Relaxed structures: Tl4SiS4

In Tl4SiS4, one Tl atom in 16 (site 1 of 4) was replaced by Cd or Hg. All runs used one cell of 36 atoms, in which the atoms and the lattice relaxed.

Tl4SiS4 (Cc), relaxed in HSE06:
{"group": "Cc", "cell": {"a": 12.895, "b": 11.697, "c": 7.835, "beta": 114.47}, "sites": [["S", "4a", 0.2185, 0.141, 0.2608], ["S", "4a", 0.3587, 0.3372, 0.6151], ["S", "4a", 0.4596, 0.2747, 0.2756], ["S", "4a", 0.4827, 0.0728, 0.6184], ["Si", "4a", 0.3803, 0.2069, 0.4442], ["Tl", "4a", 0.0953, 0.2709, 0.4497], ["Tl", "4a", 0.1627, 0.3645, 0.9928], ["Tl", "4a", 0.3144, 0.106, 0.9273], ["Tl", "4a", 0.4928, 0.4867, 0.4923]]}

Tl4SiS4 (Cc), relaxed in PBEsol:
{"group": "Cc", "cell": {"a": 12.491, "b": 11.152, "c": 7.506, "beta": 113.43}, "sites": [["S", "4a", 0.213, 0.1436, 0.2576], ["S", "4a", 0.3596, 0.3435, 0.629], ["S", "4a", 0.4613, 0.2796, 0.2663], ["S", "4a", 0.4818, 0.0622, 0.6179], ["Si", "4a", 0.3808, 0.2078, 0.4457], ["Tl", "4a", 0.0014, 0.0002, 0.5007], ["Tl", "4a", 0.095, 0.2851, 0.4635], ["Tl", "4a", 0.1673, 0.3705, 0.9865], ["Tl", "4a", 0.3048, 0.1143, 0.9092]]}

Cd substituting for Tl (site 1 of 4) in Tl4SiS4 (Cc), 1 in 16, spin-polarized, relaxed in HSE06:
36
Lattice="-3.5077 -5.693 -7.0306 -3.4025 5.7197 -7.0973 13.3059 0.111 0.0264" pbc="T T T"
S -4.914 1.635 -12.137
Tl -4.149 -1.27 -11.086
Si -3.219 2.352 -11.069
Tl 0.342 1.592 -11.017
Tl 4.993 0.221 -10.793
Tl -0.407 -2.52 -10.721
S 2.278 -1.138 -10.284
S -2.374 0.776 -9.909
S 0.396 3.909 -9.007
S 3.572 2.475 -8.665
S -3.309 -3.124 -8.62
S 6.953 -1.405 -8.612
Cd 2.866 -0.011 -7.935
Tl 0.891 -4.646 -7.681
Tl -1.903 2.51 -7.573
Si 1.796 3.067 -7.639
Si 8.424 -2.294 -7.342
Tl 7.667 1.402 -7.327
Tl -3.433 -5.595 -7.122
Tl 4.652 -2.311 -6.975
Tl -1.38 -1.563 -7.01
S 0.96 1.307 -6.77
Tl 5.199 4.293 -6.825
S 7.528 -3.915 -6.321
S 2.261 4.574 -6.202
S 9.158 -0.784 -6.015
S 1.615 -2.623 -5.358
S 5.368 1.722 -5.074
S 8.525 3.166 -4.877
Tl 6.388 -1.045 -3.867
Tl 1.724 -0.123 -3.9
Si 6.757 2.71 -3.803
Tl 10.028 -2.262 -3.461
Tl 10.144 1.591 -2.915
S -0.439 -1.761 -2.726
S 7.221 1.485 -2.114

Cd substituting for Tl (site 1 of 4) in Tl4SiS4 (Cc), 1 in 16, spin-polarized, relaxed in PBEsol (doubtful):
36
Lattice="-3.4604 -5.4644 -6.751 -3.4231 5.5118 -6.7994 12.9346 0.0322 0.1788" pbc="T T T"
S -4.986 1.569 -11.647
Tl -4.142 -1.321 -10.834
Tl 0.23 1.468 -10.607
Si -3.274 2.253 -10.574
Tl -0.593 -2.345 -10.173
Tl 4.77 0.25 -10.155
S 2.084 -1.102 -9.683
S -2.434 0.637 -9.455
S 0.193 3.713 -8.593
S -3.261 -3.113 -8.365
S 6.692 -1.396 -8.278
S 3.415 2.367 -8.189
Tl 0.761 -4.372 -7.468
Cd 2.718 -0.069 -7.341
Si 1.624 2.984 -7.195
Tl 7.284 1.373 -7.057
Tl -2.036 2.284 -7.089
Si 8.132 -2.276 -6.955
Tl -1.318 -1.509 -6.778
Tl -3.343 5.463 -6.788
Tl 4.519 -2.248 -6.582
Tl 5.018 4.225 -6.394
S 0.802 1.264 -6.217
S 7.143 -3.845 -5.901
S 2.076 4.582 -5.853
S 8.866 -0.722 -5.673
S 1.55 -2.464 -5.174
S 5.08 1.544 -4.791
S 8.241 3.021 -4.669
Tl 6.159 -1.183 -3.706
Tl 1.731 -0.035 -3.559
Si 6.505 2.522 -3.545
Tl 9.647 -2.127 -3.128
Tl 9.896 1.403 -2.801
S -0.481 -1.675 -2.491
S 7.049 1.284 -1.877

Cd substituting for Tl (site 1 of 4) in Tl4SiS4 (Cc), 1 in 16, spin-polarized, relaxed in r2SCAN:
36
Lattice="-3.4845 -5.5765 -6.9507 -3.3937 5.6126 -7.0179 13.0402 0.0951 0.1259" pbc="T T T"
Tl -4.111 -1.304 -11.091
Si -3.252 2.321 -10.874
Tl 0.299 1.532 -10.743
Tl -0.541 -2.358 -10.542
Tl 4.841 0.235 -10.516
S 2.213 -1.204 -9.876
S -2.445 0.709 -9.721
S 0.192 3.855 -8.744
S -3.244 -3.119 -8.546
S 6.738 -1.458 -8.532
S 3.408 2.476 -8.525
Tl 0.836 -4.419 -7.646
Cd 2.891 0.012 -7.513
Tl 7.36 1.4 -7.37
Si 1.683 3.099 -7.43
Tl -2.012 2.327 -7.291
Si 8.212 -2.269 -7.214
Tl 4.5 -2.555 -6.9
Tl -1.321 -1.495 -6.937
Tl 5.114 4.32 -6.772
S 0.917 1.37 -6.434
S 7.328 -3.844 -6.103
S 2.204 4.679 -6.091
S 8.902 -0.685 -5.942
S 1.596 -2.527 -5.209
S -1.526 -3.996 -4.98
S 5.137 1.718 -5.031
S 8.297 3.146 -4.893
Tl 6.098 -1.102 -3.946
Si 6.591 2.597 -3.752
Tl 1.707 -0.04 -3.665
Tl 9.669 -2.152 -3.377
Tl 10.039 1.516 -3.108
S -0.525 -1.715 -2.596
S 7.148 1.201 -2.222
Tl 0.123 -0.007 -0.023

Hg substituting for Tl (site 1 of 4) in Tl4SiS4 (Cc), 1 in 16, spin-polarized, relaxed in HSE06:
36
Lattice="-3.3624 -5.7655 -7.0298 -3.2432 5.8352 -7.1459 12.9549 0.1327 -0.0873" pbc="T T T"
S -4.6 1.614 -12.293
Tl -3.883 -1.234 -11.153
Si -3.006 2.376 -11.106
Tl 0.538 1.635 -10.873
Tl 4.72 0.157 -10.829
S 2.331 -1.385 -10.151
S -2.181 0.824 -9.894
S 0.369 4.102 -8.952
S 6.828 -1.359 -8.867
S 3.527 2.662 -8.777
S -3.14 -3.172 -8.596
Tl 0.984 -4.586 -7.704
Tl -1.877 2.626 -7.566
Si 1.856 3.335 -7.643
Si 8.241 -2.212 -7.513
Hg 2.973 0.162 -7.52
Tl 7.462 1.451 -7.547
Tl 4.578 -2.476 -7.326
Tl 9.485 -5.5 -7.178
Tl -1.201 -1.563 -7.06
Tl 5.269 4.37 -7.026
S 1.049 1.676 -6.556
S 7.274 -3.736 -6.395
S 2.444 4.887 -6.305
S 8.997 -0.691 -6.218
S 1.726 -2.68 -5.264
S 5.227 1.733 -5.276
S 8.328 3.255 -5.098
Tl 6.098 -1.054 -4.008
Si 6.626 2.662 -3.972
Tl 2.974 3.161 -3.923
Tl 9.623 -2.456 -3.798
Tl 1.638 -0.186 -3.775
Tl 10.06 1.666 -3.326
S -0.506 -1.892 -2.729
S 7.208 1.29 -2.43

Hg substituting for Tl (site 1 of 4) in Tl4SiS4 (Cc), 1 in 16, spin-polarized, relaxed in PBEsol (doubtful):
36
Lattice="-3.2834 -5.5087 -6.8013 -3.2359 5.57 -6.8759 12.5396 0.0515 0.0298" pbc="T T T"
Tl -3.878 -1.291 -10.907
Si -3.027 2.272 -10.649
Tl 0.475 1.498 -10.453
Tl -0.521 -2.335 -10.426
Tl 4.562 0.185 -10.284
S 2.24 -1.394 -9.514
S -2.213 0.662 -9.491
S 6.5 -1.445 -8.554
S 3.316 2.484 -8.451
S 0.165 3.917 -8.531
S -3.043 -3.121 -8.383
Tl 0.89 -4.279 -7.529
Tl 7.042 1.372 -7.365
Si 7.94 -2.224 -7.177
Si 1.703 3.204 -7.248
Tl -1.939 2.328 -7.109
Tl 4.332 -2.63 -6.993
Hg 2.963 0.063 -6.978
Tl -1.111 -1.462 -6.853
Tl 5.105 4.247 -6.841
Tl 9.285 5.581 -6.82
S 0.921 1.589 -6.082
S 6.998 -3.725 -5.987
S 8.661 -0.62 -5.953
S 2.348 4.826 -6.011
S 1.68 -2.471 -5.073
S 4.871 1.663 -5.066
S -1.391 -4.012 -4.99
S 8.01 3.1 -4.955
Tl 5.694 -1.166 -3.965
Si 6.369 2.453 -3.765
Tl 9.193 -2.276 -3.541
Tl 1.606 -0.03 -3.488
Tl 9.795 1.435 -3.31
S -0.557 -1.773 -2.493
S 6.998 0.946 -2.364

Hg substituting for Tl (site 1 of 4) in Tl4SiS4 (Cc), 1 in 16, spin-polarized, relaxed in r2SCAN:
36
Lattice="-3.3705 -5.6456 -6.9529 -3.2765 5.6948 -7.0398 12.7852 0.1043 0.0307" pbc="T T T"
Tl -3.943 -1.283 -11.119
Si -3.085 2.329 -10.898
Tl -0.501 -2.441 -10.699
Tl 0.461 1.543 -10.667
Tl 4.624 0.188 -10.556
S 2.271 -1.413 -9.835
S -2.288 0.728 -9.72
S 6.641 -1.444 -8.721
S 0.211 3.995 -8.721
S 3.385 2.58 -8.608
S -3.125 -3.156 -8.526
Tl 0.902 -4.402 -7.654
Tl 7.226 1.418 -7.503
Si 1.746 3.276 -7.442
Si 8.067 -2.24 -7.344
Tl -1.96 2.418 -7.315
Tl 4.409 -2.594 -7.173
Hg 2.966 0.097 -7.174
Tl -1.207 -1.484 -6.98
Tl 9.406 -5.524 -6.92
Tl 5.181 4.351 -6.947
S 0.966 1.64 -6.298
S 7.124 -3.764 -6.197
S 2.364 4.875 -6.168
S 8.769 -0.661 -6.08
S 1.683 -2.578 -5.153
S 5.053 1.7 -5.159
S -1.414 -4.082 -5.063
S 8.173 3.182 -5.035
Tl 5.887 -1.132 -4.022
Si 6.512 2.554 -3.867
Tl 9.406 -2.3 -3.601
Tl 1.639 -0.082 -3.606
Tl 9.971 1.537 -3.35
S -0.545 -1.818 -2.597
S 7.135 1.095 -2.413
